Relaxed structures: ScInAlN3

In ScInAlN3, one N atom in 24 (next to 6 In) was replaced by C or O. All runs used one cell of 48 atoms, in which the atoms and the lattice relaxed.

C substituting for N (next to 6 In) in ScInAlN3 (P-3m1), 1 in 24, spin-polarized, relaxed in r2SCAN (VASP):
{"group": "P-3m1", "cell": {"a": 6.24, "c": 15.416}, "sites": [["Al", "2c", 0, 0, 0.2433], ["Al", "6i", 0.0023, 0.5012, 0.7566], ["C", "1b", 0, 0, 0.5], ["In", "2d", "1/3", "2/3", 0.5907], ["In", "6i", 0.1664, 0.3328, 0.4081], ["N", "1a", 0, 0, 0], ["N", "2d", "1/3", "2/3", 0.3169], ["N", "2d", "1/3", "2/3", 0.8303], ["N", "3e", 0, 0.5, 0], ["N", "3f", 0, 0.5, 0.5], ["N", "6i", 0.1668, 0.3337, 0.1711], ["N", "6i", 0.1681, 0.3361, 0.6858], ["Sc", "2d", "1/3", "2/3", 0.0858], ["Sc", "6i", 0.1668, 0.3335, 0.9147]]}

C substituting for N (next to 6 In) in ScInAlN3 (P-3m1), 1 in 24, spin-polarized, relaxed in PBE (VASP):
{"group": "P-3m1", "cell": {"a": 6.28, "c": 15.511}, "sites": [["Al", "2c", 0, 0, 0.2424], ["Al", "6i", 0.0022, 0.5011, 0.7576], ["C", "1b", 0, 0, 0.5], ["In", "2d", "1/3", "2/3", 0.5911], ["In", "6i", 0.1663, 0.3326, 0.4078], ["N", "1a", 0, 0, 0], ["N", "2d", "1/3", "2/3", 0.3158], ["N", "2d", "1/3", "2/3", 0.8315], ["N", "3e", 0, 0.5, 0], ["N", "3f", 0, 0.5, 0.5], ["N", "6i", 0.1669, 0.3337, 0.17], ["N", "6i", 0.1681, 0.3361, 0.687], ["Sc", "2d", "1/3", "2/3", 0.0853], ["Sc", "6i", 0.1668, 0.3336, 0.9152]]}

O substituting for N (next to 6 In) in ScInAlN3 (P-3m1), 1 in 24, spin-polarized, relaxed in r2SCAN (VASP):
{"group": "P-3m1", "cell": {"a": 6.233, "c": 15.391}, "sites": [["Al", "2c", 0, 0, 0.2427], ["Al", "6i", 0.0008, 0.5004, 0.2418], ["In", "2d", "1/3", "2/3", 0.5909], ["In", "6i", 0.1692, 0.3384, 0.4069], ["N", "1a", 0, 0, 0], ["N", "2d", "1/3", "2/3", 0.3158], ["N", "2d", "1/3", "2/3", 0.8253], ["N", "3e", 0, 0.5, 0], ["N", "3f", 0, 0.5, 0.5], ["N", "6i", 0.1653, 0.3305, 0.6808], ["N", "6i", 0.1664, 0.3329, 0.1734], ["O", "1b", 0, 0, 0.5], ["Sc", "2d", "1/3", "2/3", 0.0841], ["Sc", "6i", 0.1664, 0.3329, 0.9156]]}

O substituting for N (next to 6 In) in ScInAlN3 (P-3m1), 1 in 24, spin-polarized, relaxed in PBE (VASP):
{"group": "P-3m1", "cell": {"a": 6.275, "c": 15.493}, "sites": [["Al", "2c", 0, 0, 0.2418], ["Al", "6i", 0.0005, 0.5003, 0.241], ["In", "2d", "1/3", "2/3", 0.5911], ["In", "6i", 0.1691, 0.3383, 0.4064], ["N", "1a", 0, 0, 0], ["N", "2d", "1/3", "2/3", 0.3142], ["N", "2d", "1/3", "2/3", 0.8269], ["N", "3e", 0, 0.5, 0], ["N", "3f", 0, 0.5, 0.5], ["N", "6i", 0.1654, 0.3309, 0.6826], ["N", "6i", 0.1665, 0.3329, 0.1719], ["O", "1b", 0, 0, 0.5], ["Sc", "2d", "1/3", "2/3", 0.0837], ["Sc", "6i", 0.1665, 0.3329, 0.916]]}
